Relaxed structures: Sr2TiSnO6

Films of Sr2TiSnO6 with (100) faces were cut to different thicknesses. Each has the bulk's composition, and bare surfaces. The in-plane lattice was held at the bulk's, and all atoms relaxed.

Sr2TiSnO6 (I4/m), relaxed in LDA (VASP):
{"group": "I4/m", "cell": {"a": 5.531, "c": 7.967}, "sites": [["O", "4e", 0, 0, 0.2438], ["O", "8h", 0.1992, 0.2879, 0], ["Sn", "2b", 0, 0, 0.5], ["Sr", "4d", 0, 0.5, 0.25], ["Ti", "2a", 0, 0, 0]]}

The (100) surface of Sr2TiSnO6 (I4/m), 5.5 Å film, relaxed in LDA (VASP):
20
Lattice="7.967 0 0 0 5.5309 0 0 0 18.1119" pbc="T T F"
O 0 1.142 6.711
O 3.983 4.024 6.696
Sr 1.997 5.375 7.341
Sr 5.97 5.375 7.341
Ti 3.983 2.886 8.02
O 3.983 0.955 8.129
Sn 0 2.509 8.078
O 2.036 2.768 8.139
O 5.931 2.768 8.139
O 0 4.494 8.444
O 3.983 3.802 9.668
Sn 3.983 0.256 10.034
O 0 1.811 9.983
O 1.948 5.529 9.973
O 6.019 5.529 9.973
Ti 0 5.411 10.092
Sr 1.987 2.921 10.771
Sr 5.98 2.921 10.771
O 3.983 1.623 11.401
O 0 4.272 11.416

The (100) surface of Sr2TiSnO6 (I4/m), 8.3 Å film, relaxed in LDA (VASP):
30
Lattice="7.967 0 0 0 5.5309 0 0 0 20.8774" pbc="T T F"
O 0 1.068 6.586
O 3.983 4.403 6.757
Sr 1.992 0.051 7.607
Sr 5.975 0.051 7.607
Sn 0 2.646 7.711
O 2.056 2.754 7.731
O 5.911 2.754 7.731
Ti 3.983 2.99 7.791
O 3.983 1.108 8.697
O 0 4.439 8.705
O 0 1.613 9.446
O 3.983 3.804 9.416
Ti 0 0 10.439
O 1.928 0 10.439
Sn 3.983 0 10.439
O 6.039 0 10.439
Sr 1.971 2.765 10.439
Sr 5.996 2.765 10.439
O 0 3.918 11.431
O 3.983 1.727 11.462
O 0 1.092 12.172
O 3.983 4.423 12.18
Ti 3.983 2.541 13.086
O 2.056 2.777 13.147
O 5.911 2.777 13.147
Sn 0 2.885 13.166
Sr 1.992 5.48 13.271
Sr 5.975 5.48 13.271
O 3.983 1.128 14.121
O 0 4.463 14.291

The (100) surface of Sr2TiSnO6 (I4/m), 11.1 Å film, relaxed in LDA (VASP):
40
Lattice="7.967 0 0 0 5.5309 0 0 0 23.6429" pbc="T T F"
O 0 1.055 6.578
O 3.983 4.427 6.767
Sr 1.984 0.05 7.615
Sr 5.983 0.05 7.615
Sn 0 2.628 7.71
O 2.058 2.758 7.731
O 5.909 2.758 7.731
Ti 3.983 3.015 7.801
O 3.983 1.138 8.702
O 0 4.403 8.718
O 0 1.574 9.428
O 3.983 3.829 9.426
Sn 3.983 0.06 10.423
Ti 0 5.491 10.436
O 1.937 5.498 10.431
O 6.03 5.498 10.431
Sr 1.974 2.763 10.458
Sr 5.993 2.763 10.458
O 0 3.885 11.515
O 3.983 1.72 11.594
O 0 1.046 12.049
O 3.983 4.411 12.128
Sr 2.009 0.002 13.185
Sr 5.958 0.002 13.185
Sn 0 2.705 13.22
O 2.046 2.798 13.212
Ti 3.983 2.805 13.207
O 5.921 2.798 13.212
O 3.983 1.191 14.215
O 0 4.468 14.217
O 0 1.627 14.941
O 3.983 3.893 14.924
Ti 0 5.282 15.842
O 1.925 0.007 15.912
O 6.042 0.007 15.912
Sn 3.983 0.138 15.933
Sr 1.999 2.716 16.028
Sr 5.968 2.716 16.028
O 0 3.869 16.876
O 3.983 1.711 17.065
